Computed properties of GaSi11 (Cm)

GaSi11 was modelled from GaSn11 (Cm; itself made from Sn by substitution) by replacing Sn by Si.

PBEsol: plane-wave DFT (VASP), gave the structure
PET-MAD-S 1.6: machine-learned potential, relaxed for itself

Computing times, on virtual CPUs of a shared server
Method | k-points | One run
PBEsol (VASP) | 7×7×6 | 2.8 min on 2 CPUs
PET-MAD-S 1.6 | n/a | under 1 s on 1 CPU
One run is the wall time to compute the 12-atom cell from scratch, at fixed geometry with those k-points, plus any analysis of its bands, orbitals and charges, which differs between methods.

The density of states is a broadened average over interpolated bands, and can be 20% or more from the value at the Fermi level itself. In a related crystal, the density of states within 0.4 eV of E_F still moved on a denser k-mesh.

Formation energy (eV/atom): PBEsol gives 0.184, PET-MAD-S 1.6 gives 0.418
Volume per atom (Å³): PBEsol gives 15.22, PET-MAD-S 1.6 gives 15.53
Bulk modulus (GPa): PET-MAD-S 1.6 gives 88
Density of states within 0.4 eV of E_F (states/eV per atom): PBEsol gives 0.31

It has no band gap in PBEsol, and the states at the Fermi level are mainly Si p and Si s.

At 0 K, PET-MAD-S 1.6 finds no imaginary vibration in a supercell of 24 atoms. In PBEsol it is unstable against its elements.

data_GaSi11
_symmetry_space_group_name_H-M 'Cm'
_symmetry_Int_Tables_number 8
_cell_length_a 14.495
_cell_length_b 4.879
_cell_length_c 5.25
_cell_angle_alpha 90
_cell_angle_beta 100.34
_cell_angle_gamma 90
loop_
_atom_site_label
_atom_site_fract_x
_atom_site_fract_y
_atom_site_fract_z
Ga1 0.4987 0 0.6175
Si1 0.8365 0 0.7711
Si2 0.9995 0 0.0064
Si3 0.1658 0 0.4353
Si4 0.3259 0 0.687
Si5 0.8312 0 0.2767
Si6 0.0006 0 0.4995
Si7 0.5014 0 0.1124
Si8 0.6647 0 0.3566
Si9 0.1664 0 0.9455
Si10 0.335 0 0.1861
Si11 0.6745 0 0.8559